Crystal record: Hf3Zr3RuS (P1)

This crystal was derived from Zr6RuO (P-1) by replacing O by S, then replacing 50% of the Zr by Hf in an ordered pattern.

Method
Our DFT code relaxed the cell in r2SCAN, with our DFT code's soft PAW datasets, plane waves to 500 eV, Gaussian smearing of 0.1 eV. That geometry also served for the hybrid HSE06 (our DFT code) and PBEsol+SOC (our DFT code). A copy was also relaxed with PBEsol (Quantum ESPRESSO).

Computing times, on virtual CPUs of a shared AMD EPYC server
Method | k-points | One run
r2SCAN (our DFT code) | 8×7×8 | 3.1 min on 4 CPUs
r2SCAN (GPAW) | 8×7×8 | not given
PBEsol (Quantum ESPRESSO) | 8×7×8 | not given
PBEsol+SOC (our DFT code) | 8×7×8 | 4.6 min on 8 CPUs
r2SCAN+SOC (our DFT code) | 8×7×8 | 7 min on 8 CPUs
HSE06 (our DFT code) | 7×6×7 | 5.9 min on 8 CPUs
One run is the wall time to compute the 8-atom cell from scratch, at fixed geometry with those k-points, plus any analysis of its bands, orbitals and charges, which differs between methods.

The formation energy's elemental references include the S8 molecule. HSE06 tends to make a metal's bands too wide and its moments too large, so a GGA is often nearer to measurement. The density of states is a broadened average over interpolated bands, and can be 20% or more from the value at the Fermi level itself.

Structure
Triclinic, P1 (No. 1), with a = 5.207 Å, b = 5.884 Å, c = 5.887 Å, α = 82.1°, β = 67.2°, γ = 88.9°
S (0.499, 0.501, 0.501)
Zr (0.065, 0.639, 0.779), (0.933, 0.361, 0.223), (0.252, 0.147, 0.490)
Hf (0.752, 0.852, 0.505), (0.414, 0.727, 0.135), (0.588, 0.274, 0.863)
Ru (0.997, 0.999, 0.004)

Properties
Property | r2SCAN | HSE06 | PBEsol | PBEsol+SOC
Formation energy (eV/atom) | −0.485 | n/a | −0.462 | n/a
Volume per atom (Å³) | 20.57 | n/a | 19.90 | n/a
Density of states within 0.4 eV of E_F (states/eV per atom) | 0.62 | 0.46 | 0.70 | 0.71

It has no band gap in r2SCAN, and the states at the Fermi level are mainly Hf d and Zr d. It has none in HSE06 either.

Stability
At 0 K, the machine-learned potential PET-OMat-S finds it unstable, with imaginary vibration in a supercell of 64 atoms (down to 30i cm⁻¹). Its r2SCAN energy of mixing from Zr6RuS and Hf6RuS in the P-1 structure is +12 meV/atom.